Relaxed structures: MoPt2Cu

Films of MoPt2Cu with (110) faces were cut to different thicknesses. Each has the bulk's composition, and bare surfaces. The in-plane lattice was held at the bulk's, and all atoms relaxed.

The (110) surface of MoPt2Cu (P4/mmm), 3.9 Å film, relaxed in r2SCAN:
8
Lattice="7.4913 0 0 0 3.9061 0 0 0 14.9455" pbc="T T F"
Pt 1.89 0 6.488
Pt 5.602 0 6.488
Cu 3.746 1.953 6.619
Mo 0 1.953 6.655
Mo 0 0 8.291
Cu 3.746 0 8.327
Pt 1.89 1.953 8.458
Pt 5.602 1.953 8.458

The (110) surface of MoPt2Cu (P4/mmm), 3.9 Å film, relaxed in PBEsol:
8
Lattice="7.4506 0 0 0 3.8861 0 0 0 14.9455" pbc="T T F"
Pt 1.888 0 6.506
Pt 5.562 0 6.506
Cu 3.725 1.943 6.6
Mo 0 1.943 6.653
Mo 0 0 8.293
Cu 3.725 0 8.346
Pt 1.888 1.943 8.439
Pt 5.562 1.943 8.439

The (110) surface of MoPt2Cu (P4/mmm), 5.8 Å film, relaxed in r2SCAN:
12
Lattice="7.4913 0 0 0 3.9061 0 0 0 16.8909" pbc="T T F"
Pt 1.855 0 6.478
Pt 5.636 0 6.478
Mo 0 1.953 6.595
Cu 3.746 1.953 6.575
Mo 0 0 8.445
Cu 3.746 0 8.445
Pt 1.895 1.953 8.445
Pt 5.597 1.953 8.445
Mo 0 1.953 10.296
Cu 3.746 1.953 10.316
Pt 1.855 0 10.413
Pt 5.636 0 10.413

The (110) surface of MoPt2Cu (P4/mmm), 5.8 Å film, relaxed in PBEsol:
12
Lattice="7.4506 0 0 0 3.8861 0 0 0 16.8909" pbc="T T F"
Pt 1.857 0 6.499
Pt 5.594 0 6.499
Mo 0 1.943 6.6
Cu 3.725 1.943 6.575
Mo 0 0 8.445
Cu 3.725 0 8.445
Pt 1.885 1.943 8.445
Pt 5.565 1.943 8.445
Mo 0 1.943 10.291
Cu 3.725 1.943 10.315
Pt 1.857 0 10.392
Pt 5.594 0 10.392

The (110) surface of MoPt2Cu (P4/mmm), 7.8 Å film, relaxed in r2SCAN:
16
Lattice="7.4913 0 0 0 3.9061 0 0 0 18.8364" pbc="T T F"
Pt 1.942 0 6.505
Pt 5.55 0 6.505
Cu 3.746 1.953 6.534
Mo 0 1.953 6.593
Mo 0 0 8.29
Cu 3.746 0 8.423
Pt 1.91 1.953 8.454
Pt 5.581 1.953 8.454
Pt 1.91 0 10.382
Pt 5.581 0 10.382
Cu 3.746 1.953 10.413
Mo 0 1.953 10.546
Mo 0 0 12.243
Cu 3.746 0 12.302
Pt 1.942 1.953 12.331
Pt 5.55 1.953 12.331

The (110) surface of MoPt2Cu (P4/mmm), 7.8 Å film, relaxed in PBEsol:
16
Lattice="7.4506 0 0 0 3.8861 0 0 0 18.8364" pbc="T T F"
Pt 1.921 0 6.527
Pt 5.53 0 6.527
Cu 3.725 1.943 6.543
Mo 0 1.943 6.606
Mo 0 0 8.329
Cu 3.725 0 8.426
Pt 1.9 1.943 8.457
Pt 5.55 1.943 8.457
Pt 1.9 0 10.379
Pt 5.55 0 10.379
Cu 3.725 1.943 10.41
Mo 0 1.943 10.507
Mo 0 0 12.23
Cu 3.725 0 12.293
Pt 1.921 1.943 12.31
Pt 5.53 1.943 12.31
